Relaxed structures: CaAl2

In CaAl2, every Al atom was replaced by Ni or Pd. Each began in the structure of CaAl2, and the atoms and the lattice relaxed within its symmetry.

CaAl2 (Fd-3m), relaxed in LDA (Quantum ESPRESSO):
{"group": "Fd-3m", "origin": 2, "cell": {"a": 7.843}, "sites": [["Al", "16d", 0, 0, 0.5], ["Ca", "8a", 0.125, 0.125, 0.125]]}

CaAl2 (Fd-3m), relaxed in vdW-DF-C09 (SIESTA):
{"group": "Fd-3m", "origin": 2, "cell": {"a": 7.955}, "sites": [["Al", "16d", 0, 0, 0.5], ["Ca", "8a", 0.125, 0.125, 0.125]]}

CaNi2 (Fd-3m), relaxed in PBEsol (VASP):
{"group": "Fd-3m", "origin": 2, "cell": {"a": 7.071}, "sites": [["Ca", "8a", 0.125, 0.125, 0.125], ["Ni", "16d", 0, 0, 0.5]]}

CaNi2 (Fd-3m), relaxed in LDA (Quantum ESPRESSO):
{"group": "Fd-3m", "origin": 2, "cell": {"a": 6.959}, "sites": [["Ca", "8a", 0.125, 0.125, 0.125], ["Ni", "16d", 0, 0, 0.5]]}

CaNi2 (Fd-3m), relaxed in vdW-DF-C09 (SIESTA):
{"group": "Fd-3m", "origin": 2, "cell": {"a": 7.06}, "sites": [["Ca", "8a", 0.125, 0.125, 0.125], ["Ni", "16d", 0, 0, 0.5]]}

CaPd2 (Fd-3m), relaxed in PBEsol (VASP):
{"group": "Fd-3m", "origin": 2, "cell": {"a": 7.607}, "sites": [["Ca", "8a", 0.125, 0.125, 0.125], ["Pd", "16d", 0, 0, 0.5]]}

CaPd2 (Fd-3m), relaxed in LDA (Quantum ESPRESSO):
{"group": "Fd-3m", "origin": 2, "cell": {"a": 7.518}, "sites": [["Ca", "8a", 0.125, 0.125, 0.125], ["Pd", "16d", 0, 0, 0.5]]}

CaPd2 (Fd-3m), relaxed in vdW-DF-C09 (SIESTA):
{"group": "Fd-3m", "origin": 2, "cell": {"a": 7.589}, "sites": [["Ca", "8a", 0.125, 0.125, 0.125], ["Pd", "16d", 0, 0, 0.5]]}

CaPd2 (Fd-3m), held on the lattice of CaAl2, relaxed in PBEsol (VASP):
{"group": "Fd-3m", "origin": 2, "cell": {"a": 7.943}, "sites": [["Ca", "8a", 0.125, 0.125, 0.125], ["Pd", "16d", 0, 0, 0.5]]}

CaPd2 (Fd-3m), held on the lattice of CaAl2, relaxed in LDA (Quantum ESPRESSO):
{"group": "Fd-3m", "origin": 2, "cell": {"a": 7.843}, "sites": [["Ca", "8a", 0.125, 0.125, 0.125], ["Pd", "16d", 0, 0, 0.5]]}

CaPd2 (Fd-3m), held on the lattice of CaAl2, relaxed in vdW-DF-C09 (SIESTA):
{"group": "Fd-3m", "origin": 2, "cell": {"a": 7.955}, "sites": [["Ca", "8a", 0.125, 0.125, 0.125], ["Pd", "16d", 0, 0, 0.5]]}
